Monoclinic InGaBi2 from first principles

The starting structure is a calculated one from the Alexandria database (agm005653653).

The geometry is from r2SCAN (VASP, 450 eV cutoff) under symmetry constraints. Single-point runs followed with SOGGA (VASP). Values from PBEsol (VASP) and the machine-learned potential PET-MAD-S 1.6 follow a separate relaxation.

Computing times, on virtual CPUs of a shared AMD EPYC server
Method | k-points | One run
r2SCAN (VASP) | 8×8×3 | not given
r2SCAN (GPAW) | 8×8×3 | 5.6 min on 8 CPUs
PBEsol (VASP) | 8×8×3 | not given
SOGGA (VASP) | 8×8×3 | not given
LAK (VASP) | 8×8×3 | not given
HSE06 (VASP) | 8×8×4 | not given
PET-MAD-S 1.6 | n/a | under 1 s on 1 CPU
One run is the wall time to compute the 8-atom cell from scratch, at fixed geometry with those k-points, plus any analysis of its bands, orbitals and charges, which differs between methods. HSE06 (VASP) takes its exact exchange from every second k-point along each axis.

SOGGA is a GGA for solids, which keeps the gradient expansion to second order. The density of states is a broadened average over interpolated bands, and can be 20% or more from the value at the Fermi level itself.

Monoclinic, C2/m (No. 12), with a = 6.964 Å, b = 5.425 Å, c = 12.055 Å, β = 92.1°
Ga 4i (0.435, 0, 0.1882)
In 4i (0.083, 0, 0.2981)
Bi 4i (0.803, 0, 0.0924), 4i (0.344, 0, 0.5888)

Property | Method and value
Formation energy (eV/atom) | r2SCAN gives 0.070, PBEsol gives 0.044, PET-MAD-S 1.6 gives 0.071
Volume per atom (Å³) | r2SCAN gives 28.44, PBEsol gives 27.13, PET-MAD-S 1.6 gives 28.26
Bulk modulus (GPa) | PET-MAD-S 1.6 gives 37
Density of states at E_F (states/eV per atom) | r2SCAN gives 0.33, PBEsol gives 0.47, SOGGA gives 0.40

It has no band gap in r2SCAN. It has none in HSE06 either.

At 0 K, PET-MAD-S 1.6 finds no imaginary vibration in a supercell of 32 atoms. In r2SCAN it is unstable against its elements.